Relaxed structures: Y6C2N

In Y6C2N, every Y atom was replaced by Sc, Gd or Er. Each began in the structure of Y6C2N, and the atoms and the lattice relaxed within its symmetry.

Sc6C2N (C2/m), relaxed in PBEsol (VASP):
{"group": "C2/m", "cell": {"a": 14.328, "b": 3.267, "c": 6.589, "beta": 104.12}, "sites": [["C", "4i", 0.1647, 0.5, 0.3293], ["N", "2a", 0, 0, 0], ["Sc", "4i", 0.0048, 0.5, 0.2346], ["Sc", "4i", 0.1606, 0, 0.094], ["Sc", "4i", 0.171, 0, 0.5706]]}

Sc6C2N (C2/m), held on the lattice of Y6C2N, relaxed in r2SCAN (VASP):
{"group": "C2/m", "cell": {"a": 15.872, "b": 3.587, "c": 7.309, "beta": 105.01}, "sites": [["C", "4i", 0.1642, 0.5, 0.3299], ["N", "2a", 0, 0, 0], ["Sc", "4i", 0.0114, 0.5, 0.2196], ["Sc", "4i", 0.1528, 0, 0.1084], ["Sc", "4i", 0.1769, 0, 0.5527]]}

Sc6C2N (C2/m), held on the lattice of Y6C2N, relaxed in PBEsol (VASP):
{"group": "C2/m", "cell": {"a": 15.726, "b": 3.531, "c": 7.236, "beta": 105.5}, "sites": [["C", "4i", 0.1646, 0.5, 0.33], ["N", "2a", 0, 0, 0], ["Sc", "4i", 0.0117, 0.5, 0.2176], ["Sc", "4i", 0.1524, 0, 0.1092], ["Sc", "4i", 0.1777, 0, 0.5521]]}
